Relaxed structures: CrIrTe

Hydrostatic pressure was applied to CrIrTe. The atoms and the lattice relaxed at each pressure.

CrIrTe (Cmcm), relaxed in rVV10 (VASP):
{"group": "Cmcm", "cell": {"a": 3.822, "b": 16.781, "c": 3.913}, "sites": [["Cr", "4c", 0, 0.042, 0.75], ["Ir", "4c", 0, 0.4452, 0.75], ["Te", "4c", 0, 0.3353, 0.25]]}

CrIrTe (Cmcm), relaxed in LDA (GPAW):
{"group": "Cmcm", "cell": {"a": 3.717, "b": 16.114, "c": 3.796}, "sites": [["Cr", "4c", 0, 0.0431, 0.75], ["Ir", "4c", 0, 0.4447, 0.75], ["Te", "4c", 0, 0.3337, 0.25]]}

CrIrTe (Cmcm), relaxed in SCAN+rVV10 (VASP):
{"group": "Cmcm", "cell": {"a": 3.755, "b": 16.618, "c": 3.786}, "sites": [["Cr", "4c", 0, 0.0408, 0.75], ["Ir", "4c", 0, 0.4466, 0.75], ["Te", "4c", 0, 0.3385, 0.25]]}

CrIrTe (Cmcm), relaxed in HSE06+D3(BJ) (our DFT code):
{"group": "Cmcm", "cell": {"a": 3.716, "b": 15.625, "c": 3.788}, "sites": [["Cr", "4c", 0, 0.0429, 0.75], ["Ir", "4c", 0, 0.4426, 0.75], ["Te", "4c", 0, 0.3287, 0.25]]}

CrIrTe (Cmcm), relaxed in optB88-vdW (SIESTA):
{"group": "Cmcm", "cell": {"a": 3.778, "b": 17.022, "c": 3.882}, "sites": [["Cr", "4c", 0, 0.0408, 0.75], ["Ir", "4c", 0, 0.4468, 0.75], ["Te", "4c", 0, 0.3363, 0.25]]}

CrIrTe (Cmcm), at 2 GPa, relaxed in r2SCAN+D3(BJ) (VASP):
{"group": "Cmcm", "cell": {"a": 3.747, "b": 16.025, "c": 3.828}, "sites": [["Cr", "4c", 0, 0.0426, 0.75], ["Ir", "4c", 0, 0.4435, 0.75], ["Te", "4c", 0, 0.3317, 0.25]]}

CrIrTe (Cmcm), at 2 GPa, relaxed in rVV10 (VASP):
{"group": "Cmcm", "cell": {"a": 3.802, "b": 16.31, "c": 3.898}, "sites": [["Cr", "4c", 0, 0.0433, 0.75], ["Ir", "4c", 0, 0.4436, 0.75], ["Te", "4c", 0, 0.3309, 0.25]]}

CrIrTe (Cmcm), at 2 GPa, relaxed in HSE06+D3(BJ) (our DFT code):
{"group": "Cmcm", "cell": {"a": 3.702, "b": 15.374, "c": 3.775}, "sites": [["Cr", "4c", 0, 0.0436, 0.75], ["Ir", "4c", 0, 0.4416, 0.75], ["Te", "4c", 0, 0.3262, 0.25]]}

CrIrTe (Cmcm), at 4 GPa, relaxed in r2SCAN+D3(BJ) (VASP):
{"group": "Cmcm", "cell": {"a": 3.732, "b": 15.715, "c": 3.816}, "sites": [["Cr", "4c", 0, 0.0435, 0.75], ["Ir", "4c", 0, 0.4424, 0.75], ["Te", "4c", 0, 0.3286, 0.25]]}

CrIrTe (Cmcm), at 4 GPa, relaxed in HSE06+D3(BJ) (our DFT code):
{"group": "Cmcm", "cell": {"a": 3.688, "b": 15.179, "c": 3.764}, "sites": [["Cr", "4c", 0, 0.0443, 0.75], ["Ir", "4c", 0, 0.4409, 0.75], ["Te", "4c", 0, 0.3242, 0.25]]}

CrIrTe (Cmcm), at 6 GPa, relaxed in r2SCAN+D3(BJ) (VASP):
{"group": "Cmcm", "cell": {"a": 3.717, "b": 15.487, "c": 3.805}, "sites": [["Cr", "4c", 0, 0.0443, 0.75], ["Ir", "4c", 0, 0.4415, 0.75], ["Te", "4c", 0, 0.3264, 0.25]]}

CrIrTe (Cmcm), at 6 GPa, relaxed in rVV10 (VASP):
{"group": "Cmcm", "cell": {"a": 3.767, "b": 15.774, "c": 3.872}, "sites": [["Cr", "4c", 0, 0.0451, 0.75], ["Ir", "4c", 0, 0.4416, 0.75], ["Te", "4c", 0, 0.3258, 0.25]]}

CrIrTe (Cmcm), at 6 GPa, relaxed in LDA (GPAW):
{"group": "Cmcm", "cell": {"a": 3.672, "b": 15.226, "c": 3.761}, "sites": [["Cr", "4c", 0, 0.0459, 0.75], ["Ir", "4c", 0, 0.4413, 0.75], ["Te", "4c", 0, 0.3245, 0.25]]}

CrIrTe (Cmcm), at 6 GPa, relaxed in SCAN+rVV10 (VASP):
{"group": "Cmcm", "cell": {"a": 3.712, "b": 15.438, "c": 3.753}, "sites": [["Cr", "4c", 0, 0.0444, 0.75], ["Ir", "4c", 0, 0.4424, 0.75], ["Te", "4c", 0, 0.3269, 0.25]]}

CrIrTe (Cmcm), at 6 GPa, relaxed in HSE06+D3(BJ) (our DFT code):
{"group": "Cmcm", "cell": {"a": 3.675, "b": 15.027, "c": 3.754}, "sites": [["Cr", "4c", 0, 0.0448, 0.75], ["Ir", "4c", 0, 0.4403, 0.75], ["Te", "4c", 0, 0.3227, 0.25]]}

CrIrTe (Cmcm), at 6 GPa, relaxed in optB88-vdW (SIESTA):
{"group": "Cmcm", "cell": {"a": 3.729, "b": 15.908, "c": 3.846}, "sites": [["Cr", "4c", 0, 0.0441, 0.75], ["Ir", "4c", 0, 0.443, 0.75], ["Te", "4c", 0, 0.326, 0.25]]}
